Relaxed structures: Hf2Zr3NbN6

One point defect at a time was put into Hf2Zr3NbN6: N vacancy (next to 2 Hf, 2 Nb and 2 Zr); O interstitial. The perfect cell has 24 atoms. Its lattice was held, and the atoms relaxed.

Hf2Zr3NbN6 (P2/m), relaxed in r2SCAN (VASP):
{"group": "P2/m", "cell": {"a": 5.586, "b": 3.204, "c": 7.83, "beta": 90.12}, "sites": [["Hf", "2m", 0.3292, 0, 0.1647], ["N", "1a", 0, 0, 0], ["N", "1e", 0.5, 0.5, 0], ["N", "2m", 0.3458, 0, 0.6694], ["N", "2n", 0.1793, 0.5, 0.3285], ["Nb", "1c", 0, 0, 0.5], ["Zr", "1h", 0.5, 0.5, 0.5], ["Zr", "2n", 0.161, 0.5, 0.8225]]}

A neutral N vacancy (next to 2 Hf, 2 Nb and 2 Zr) in Hf2Zr3NbN6 (P2/m), 24-atom cell, relaxed in r2SCAN (VASP):
23
Lattice="0 -6.4074 0 5.5856 -3.2037 -0.0057 -0.0081 3.2037 7.8303" pbc="T T T"
Hf 1.862 -6.438 1.285
Hf 1.862 -3.173 1.285
Zr 4.699 -8.009 1.367
Zr 4.691 -4.806 1.393
N 3.669 -6.409 2.589
N 3.669 -3.202 2.589
N 0.988 -1.602 2.577
Nb 5.573 -6.401 3.923
Zr 2.779 -4.806 3.921
Nb 5.573 -3.21 3.923
Zr 2.778 -1.602 3.897
N 4.586 -4.806 5.235
N 1.916 -3.192 5.244
N 4.575 -1.602 5.25
N 1.916 -0.011 5.244
Zr 0.888 1.602 6.431
Hf 3.723 -3.189 6.538
Zr 0.904 -1.602 6.462
Hf 3.723 -0.014 6.538
N 2.795 -4.806 7.825
N 5.571 -3.188 7.809
N 2.807 -1.602 7.814
N 5.571 -0.016 7.809

A neutral N vacancy (next to 2 Hf, 2 Nb and 2 Zr) in Hf2Zr3NbN6 (P2/m), 24-atom cell, relaxed in PBEsol (Quantum ESPRESSO):
23
Lattice="0 -6.3677 0 5.5282 -3.1839 0 0 3.1839 7.795" pbc="T T T"
N 2.774 -7.96 0.003
Zr 4.624 -7.96 1.334
Hf 1.853 -6.401 1.285
Hf 1.853 -3.15 1.285
Zr 4.633 -4.776 1.368
N 3.661 -6.373 2.594
N 3.661 -3.179 2.594
N 0.957 -1.592 2.587
Nb 5.502 -6.329 3.926
Zr 2.771 -4.776 3.91
Nb 5.502 -3.223 3.926
Zr 2.76 -1.592 3.886
N 4.56 -4.776 5.201
N 1.872 -3.181 5.2
N 4.572 -1.592 5.2
N 1.872 -0.003 5.2
Zr 0.909 -1.592 6.448
Zr 0.894 1.592 6.436
Hf 3.69 -3.168 6.501
Hf 3.69 -0.015 6.501
N 5.527 -3.175 7.79
N 2.775 -1.592 7.785
N 5.527 -0.009 7.79

A neutral O interstitial in Hf2Zr3NbN6 (P2/m), 24-atom cell, relaxed in r2SCAN (VASP):
25
Lattice="0 -6.4074 0 5.5856 -3.2037 -0.0057 -0.0081 3.2037 7.8303" pbc="T T T"
N 2.795 -4.806 0.025
O 0.969 -1.602 0.685
Hf 1.884 -6.381 1.3
Hf 1.884 -3.23 1.3
Zr 4.698 -8.009 1.354
Zr 4.684 -4.806 1.377
N 1.056 -4.806 2.504
N 3.66 -6.388 2.578
N 3.66 -3.223 2.578
N 0.857 -1.602 2.971
Zr 2.761 -4.806 3.925
Nb 0.003 -3.353 3.906
Zr 2.788 -1.602 3.919
Nb 0.003 0.149 3.906
N 4.616 -4.806 5.197
N 1.893 -3.221 5.236
N 1.893 0.017 5.236
N 4.576 -1.602 5.287
Zr 0.868 -1.602 6.425
Hf 3.733 -3.213 6.51
Hf 3.733 0.01 6.51
Zr 0.885 1.602 6.473
N 5.46 -6.219 7.711
N 3.034 -4.806 7.724
N 5.46 -3.392 7.711

A neutral O interstitial in Hf2Zr3NbN6 (P2/m), 24-atom cell, relaxed in PBEsol (Quantum ESPRESSO):
25
Lattice="0 -6.3677 0 5.5282 -3.1839 0 0 3.1839 7.795" pbc="T T T"
N 2.768 -4.776 0.031
O 0.952 -1.592 0.68
Zr 4.636 -7.96 1.335
Hf 1.866 -6.336 1.309
Hf 1.866 -3.216 1.309
Zr 4.618 -4.776 1.365
N 1.005 -4.776 2.531
N 3.652 -6.35 2.585
N 3.652 -3.202 2.585
N 0.842 -1.592 2.943
Zr 2.746 -4.776 3.909
Nb 0.004 -3.304 3.901
Zr 2.766 -1.592 3.902
Nb 0.004 0.12 3.901
N 4.597 -4.776 5.162
N 1.859 -3.199 5.2
N 4.563 -1.592 5.24
N 1.859 0.015 5.2
Zr 0.881 -1.592 6.411
Zr 0.894 1.592 6.45
Hf 3.697 -3.188 6.47
Hf 3.697 0.004 6.47
N 5.417 -6.184 7.69
N 2.999 -4.776 7.688
N 5.417 -3.367 7.69
